Relaxed structures: Nb2CN

One point defect at a time was put into Nb2CN: C vacancy; N-on-C antisite. The perfect cell has 32 atoms. Its lattice was held, and the atoms relaxed.

A neutral C vacancy in Nb2CN (Imm2), 32-atom cell, relaxed in r2SCAN (VASP):
{"group": "Fmm2", "cell": {"a": 11.442, "b": 12.014, "c": 10.407}, "sites": [["C", "4a", 0, 0, 0.8353], ["C", "8c", 0, 0.2467, 0.3351], ["C", "16e", 0.2499, 0.1253, 0.0845], ["N", "8b", 0.25, 0.25, 0.3331], ["N", "8c", 0, 0.1236, 0.0823], ["N", "8c", 0, 0.1241, 0.5791], ["N", "8d", 0.2489, 0, 0.331], ["Nb", "8d", 0.1252, 0, 0.6666], ["Nb", "8d", 0.1276, 0, 0.1643], ["Nb", "16e", 0.1242, 0.1253, 0.9164], ["Nb", "16e", 0.125, 0.2494, 0.1673], ["Nb", "16e", 0.1272, 0.1258, 0.4185]]}

A neutral C vacancy in Nb2CN (Imm2), 32-atom cell, relaxed in PBEsol (VASP):
{"group": "Fmm2", "cell": {"a": 11.382, "b": 11.917, "c": 10.324}, "sites": [["C", "4a", 0, 0, 0.8353], ["C", "8c", 0, 0.2469, 0.3351], ["C", "16e", 0.2499, 0.1253, 0.0842], ["N", "8b", 0.25, 0.25, 0.3333], ["N", "8c", 0, 0.1237, 0.0823], ["N", "8c", 0, 0.1244, 0.5794], ["N", "8d", 0.249, 0, 0.331], ["Nb", "8d", 0.125, 0, 0.6666], ["Nb", "8d", 0.127, 0, 0.1648], ["Nb", "16e", 0.1244, 0.1253, 0.9164], ["Nb", "16e", 0.1248, 0.2495, 0.1673], ["Nb", "16e", 0.1271, 0.1254, 0.4181]]}

A neutral N-on-C antisite in Nb2CN (Imm2), 32-atom cell, relaxed in PBEsol (VASP):
{"group": "Fmm2", "cell": {"a": 11.382, "b": 11.917, "c": 10.324}, "sites": [["C", "4a", 0, 0, 0.8354], ["C", "8c", 0, 0.2493, 0.3351], ["C", "16e", 0.2499, 0.1248, 0.0849], ["N", "4a", 0, 0, 0.3356], ["N", "8b", 0.25, 0.25, 0.3321], ["N", "8c", 0, 0.1244, 0.5805], ["N", "8c", 0, 0.1248, 0.0819], ["N", "8d", 0.2491, 0, 0.3313], ["Nb", "8d", 0.1254, 0, 0.6666], ["Nb", "8d", 0.1257, 0, 0.1668], ["Nb", "16e", 0.1246, 0.1252, 0.9169], ["Nb", "16e", 0.1249, 0.1247, 0.4167], ["Nb", "16e", 0.1253, 0.2499, 0.6666]]}
